Relaxed structures: InAlN2

Hydrostatic pressure was applied to InAlN2. The atoms and the lattice relaxed at each pressure.

InAlN2 (P-6m2), unstable to distortion according to a learned potential, relaxed in SCAN (VASP):
{"group": "P-6m2", "cell": {"a": 3.554, "c": 4.593}, "sites": [["Al", "1b", 0, 0, 0.5], ["In", "1c", "1/3", "2/3", 0], ["N", "1a", 0, 0, 0], ["N", "1d", "1/3", "2/3", 0.5]]}

InAlN2 (P-6m2), at 4 GPa, relaxed in r2SCAN (VASP):
{"group": "P-6m2", "cell": {"a": 3.538, "c": 4.552}, "sites": [["Al", "1b", 0, 0, 0.5], ["In", "1c", "1/3", "2/3", 0], ["N", "1a", 0, 0, 0], ["N", "1d", "1/3", "2/3", 0.5]]}

InAlN2 (P-6m2), at 4 GPa, relaxed in PBE (Quantum ESPRESSO):
{"group": "P-6m2", "cell": {"a": 3.562, "c": 4.607}, "sites": [["Al", "1b", 0, 0, 0.5], ["In", "1c", "1/3", "2/3", 0], ["N", "1a", 0, 0, 0], ["N", "1d", "1/3", "2/3", 0.5]]}

InAlN2 (P-6m2), at 4 GPa, relaxed in SCAN (VASP):
{"group": "P-6m2", "cell": {"a": 3.535, "c": 4.542}, "sites": [["Al", "1b", 0, 0, 0.5], ["In", "1c", "1/3", "2/3", 0], ["N", "1a", 0, 0, 0], ["N", "1d", "1/3", "2/3", 0.5]]}

InAlN2 (P-6m2), at 8 GPa, relaxed in r2SCAN (VASP):
{"group": "P-6m2", "cell": {"a": 3.52, "c": 4.509}, "sites": [["Al", "1b", 0, 0, 0.5], ["In", "1c", "1/3", "2/3", 0], ["N", "1a", 0, 0, 0], ["N", "1d", "1/3", "2/3", 0.5]]}

InAlN2 (P-6m2), at 8 GPa, relaxed in PBE (Quantum ESPRESSO):
{"group": "P-6m2", "cell": {"a": 3.542, "c": 4.556}, "sites": [["Al", "1b", 0, 0, 0.5], ["In", "1c", "1/3", "2/3", 0], ["N", "1a", 0, 0, 0], ["N", "1d", "1/3", "2/3", 0.5]]}

InAlN2 (P-6m2), at 8 GPa, relaxed in SCAN (VASP):
{"group": "P-6m2", "cell": {"a": 3.518, "c": 4.496}, "sites": [["Al", "1b", 0, 0, 0.5], ["In", "1c", "1/3", "2/3", 0], ["N", "1a", 0, 0, 0], ["N", "1d", "1/3", "2/3", 0.5]]}

InAlN2 (P-6m2), at 16 GPa, relaxed in r2SCAN (VASP):
{"group": "P-6m2", "cell": {"a": 3.486, "c": 4.437}, "sites": [["Al", "1b", 0, 0, 0.5], ["In", "1c", "1/3", "2/3", 0], ["N", "1a", 0, 0, 0], ["N", "1d", "1/3", "2/3", 0.5]]}

InAlN2 (P-6m2), at 16 GPa, relaxed in PBE (Quantum ESPRESSO):
{"group": "P-6m2", "cell": {"a": 3.505, "c": 4.476}, "sites": [["Al", "1b", 0, 0, 0.5], ["In", "1c", "1/3", "2/3", 0], ["N", "1a", 0, 0, 0], ["N", "1d", "1/3", "2/3", 0.5]]}

InAlN2 (P-6m2), at 16 GPa, relaxed in SCAN (VASP):
{"group": "P-6m2", "cell": {"a": 3.483, "c": 4.43}, "sites": [["Al", "1b", 0, 0, 0.5], ["In", "1c", "1/3", "2/3", 0], ["N", "1a", 0, 0, 0], ["N", "1d", "1/3", "2/3", 0.5]]}
